Relaxed structures: PdIn

In PdIn, a fraction x of the In atoms was replaced by Mg. Every composition used one cell of 6 atoms with 3 of these sites, and the atoms and the lattice relaxed.

PdIn (R-3m), relaxed in PBEsol (VASP):
{"group": "R-3m", "cell": {"a": 4.586, "c": 5.648}, "sites": [["In", "3b", 0, 0, 0.5], ["Pd", "3a", 0, 0, 0]]}

PdIn (R-3m), relaxed in LDA (Quantum ESPRESSO):
{"group": "R-3m", "cell": {"a": 4.53, "c": 5.576}, "sites": [["In", "3b", 0, 0, 0.5], ["Pd", "3a", 0, 0, 0]]}

PdIn (R-3m), relaxed in r2SCAN (VASP):
{"group": "R-3m", "cell": {"a": 4.618, "c": 5.69}, "sites": [["In", "3b", 0, 0, 0.5], ["Pd", "3a", 0, 0, 0]]}

PdIn (R-3m), relaxed in OFR2 (VASP):
{"group": "R-3m", "cell": {"a": 4.586, "c": 5.653}, "sites": [["In", "3b", 0, 0, 0.5], ["Pd", "3a", 0, 0, 0]]}

PdIn (started in R-3m), relaxed in HSE06 (VASP):
{"group": "Pm-3m", "cell": {"a": 3.272}, "sites": [["In", "1b", 0.5, 0.5, 0.5], ["Pd", "1a", 0, 0, 0]]}

PdIn (R-3m), relaxed in AM05 (SIESTA):
{"group": "R-3m", "cell": {"a": 4.603, "c": 5.657}, "sites": [["In", "3b", 0, 0, 0.5], ["Pd", "3a", 0, 0, 0]]}

Pd3MgIn2 (P-3m1), relaxed in LDA (Quantum ESPRESSO):
{"group": "P-3m1", "cell": {"a": 4.496, "c": 5.488}, "sites": [["In", "2d", "1/3", "2/3", 0.1768], ["Mg", "1b", 0, 0, 0.5], ["Pd", "1a", 0, 0, 0], ["Pd", "2d", "1/3", "2/3", 0.6723]]}

Pd3MgIn2 (P-3m1), relaxed in r2SCAN (VASP):
{"group": "P-3m1", "cell": {"a": 4.581, "c": 5.593}, "sites": [["In", "2d", "1/3", "2/3", 0.1761], ["Mg", "1b", 0, 0, 0.5], ["Pd", "1a", 0, 0, 0], ["Pd", "2d", "1/3", "2/3", 0.6707]]}

Pd3MgIn2 (P-3m1), relaxed in OFR2 (VASP):
{"group": "P-3m1", "cell": {"a": 4.552, "c": 5.556}, "sites": [["In", "2d", "1/3", "2/3", 0.1765], ["Mg", "1b", 0, 0, 0.5], ["Pd", "1a", 0, 0, 0], ["Pd", "2d", "1/3", "2/3", 0.6717]]}

Pd3MgIn2 (P-3m1), relaxed in HSE06 (VASP):
{"group": "P-3m1", "cell": {"a": 4.597, "c": 5.578}, "sites": [["In", "2d", "1/3", "2/3", 0.1736], ["Mg", "1b", 0, 0, 0.5], ["Pd", "1a", 0, 0, 0], ["Pd", "2d", "1/3", "2/3", 0.6684]]}

Pd3MgIn2 (P-3m1), relaxed in AM05 (SIESTA):
{"group": "P-3m1", "cell": {"a": 4.564, "c": 5.582}, "sites": [["In", "2d", "1/3", "2/3", 0.1761], ["Mg", "1b", 0, 0, 0.5], ["Pd", "1a", 0, 0, 0], ["Pd", "2d", "1/3", "2/3", 0.6712]]}

Pd3Mg2In (P-3m1), relaxed in LDA (Quantum ESPRESSO):
{"group": "P-3m1", "cell": {"a": 4.447, "c": 5.426}, "sites": [["In", "1b", 0, 0, 0.5], ["Mg", "2d", "1/3", "2/3", 0.1649], ["Pd", "1a", 0, 0, 0], ["Pd", "2d", "1/3", "2/3", 0.6717]]}

Pd3Mg2In (P-3m1), relaxed in r2SCAN (VASP):
{"group": "P-3m1", "cell": {"a": 4.525, "c": 5.525}, "sites": [["In", "1b", 0, 0, 0.5], ["Mg", "2d", "1/3", "2/3", 0.165], ["Pd", "1a", 0, 0, 0], ["Pd", "2d", "1/3", "2/3", 0.6729]]}

Pd3Mg2In (P-3m1), relaxed in OFR2 (VASP):
{"group": "P-3m1", "cell": {"a": 4.498, "c": 5.49}, "sites": [["In", "1b", 0, 0, 0.5], ["Mg", "2d", "1/3", "2/3", 0.1635], ["Pd", "1a", 0, 0, 0], ["Pd", "2d", "1/3", "2/3", 0.6713]]}

Pd3Mg2In (P-3m1), relaxed in AM05 (SIESTA):
{"group": "P-3m1", "cell": {"a": 4.519, "c": 5.513}, "sites": [["In", "1b", 0, 0, 0.5], ["Mg", "2d", "1/3", "2/3", 0.165], ["Pd", "1a", 0, 0, 0], ["Pd", "2d", "1/3", "2/3", 0.6711]]}

PdMg (R-3m), relaxed in PBEsol (VASP):
{"group": "R-3m", "cell": {"a": 4.447, "c": 5.439}, "sites": [["Mg", "3b", 0, 0, 0.5], ["Pd", "3a", 0, 0, 0]]}

PdMg (R-3m), relaxed in LDA (Quantum ESPRESSO):
{"group": "R-3m", "cell": {"a": 4.388, "c": 5.369}, "sites": [["Mg", "3b", 0, 0, 0.5], ["Pd", "3a", 0, 0, 0]]}

PdMg (R-3m), relaxed in r2SCAN (VASP):
{"group": "R-3m", "cell": {"a": 4.46, "c": 5.454}, "sites": [["Mg", "3b", 0, 0, 0.5], ["Pd", "3a", 0, 0, 0]]}

PdMg (R-3m), relaxed in OFR2 (VASP):
{"group": "R-3m", "cell": {"a": 4.435, "c": 5.427}, "sites": [["Mg", "3b", 0, 0, 0.5], ["Pd", "3a", 0, 0, 0]]}

PdMg (started in R-3m), relaxed in AM05 (SIESTA):
{"group": "Pm-3m", "cell": {"a": 3.154}, "sites": [["Mg", "1b", 0.5, 0.5, 0.5], ["Pd", "1a", 0, 0, 0]]}
